Zr4VCr2N7 (C2/m)

This crystal was built from Nb4VCr2N7 (C2/m; itself made from NbN by substitution) by replacing Nb by Zr.

We optimised the atoms and lattice with plane-wave PBEsol, keeping the symmetry. We then ran r2SCAN on the result. For comparison we relaxed it with the machine-learned potential MACE-MPA-0.

Computing times, on virtual CPUs of a shared Intel Xeon (Granite Rapids) server
Method | k-points | One run
PBEsol | 8×8×5 | 92 s on 8 CPUs
r2SCAN | 8×8×5 | 2 min on 6 CPUs
MACE-MPA-0 | n/a | under 1 s on 1 CPU
One run is the wall time to compute the 14-atom cell from scratch, at fixed geometry with those k-points, plus any analysis of its bands, orbitals and charges, which differs between methods.

The density of states is a broadened average over interpolated bands, and can be 20% or more from the value at the Fermi level itself. Bulk Zr4VCr2N7 was computed with parallel spins. At its relaxed geometry under PBEsol, the lower of two antiparallel starts ends about 20 meV per magnetic atom higher, and no other order was tried.

The crystal is monoclinic (C2/m). Its primitive cell in extended XYZ format, in Å:
14
Lattice="4.9013 -2.2175 0.0134 4.9013 2.2175 0.0134 -0.9618 0 6.8504" pbc="T T T"
N 7.949 0 3.895
N 0.892 0 2.982
N 3.948 0 1.9
N 6.887 0 1.022
N 0 0 0
N 1.954 0 5.855
N 4.893 0 4.977
V 4.901 0 0.013
Cr -0.02 0 4.885
Cr 8.861 0 1.992
Zr 2.996 0 3.948
Zr 5.845 0 2.929
Zr 1.947 0 0.947
Zr 6.894 0 5.93

At 0 K, MACE-MPA-0 finds no imaginary vibration in a supercell of 56 atoms.

Property | Method and value
Formation energy (eV/atom) | PBEsol gives −1.330, MACE-MPA-0 gives −1.209
Spin moment per atom (μB) | PBEsol gives 0.48, r2SCAN gives 0.56
Volume per atom (Å³) | PBEsol gives 10.64, MACE-MPA-0 gives 10.87
Bulk modulus (GPa) | MACE-MPA-0 gives 212
Density of states within 0.4 eV of E_F (states/eV per atom) | PBEsol gives 0.46, r2SCAN gives 0.29

It has no band gap in PBEsol, and the states at the Fermi level are mainly V d and Cr d.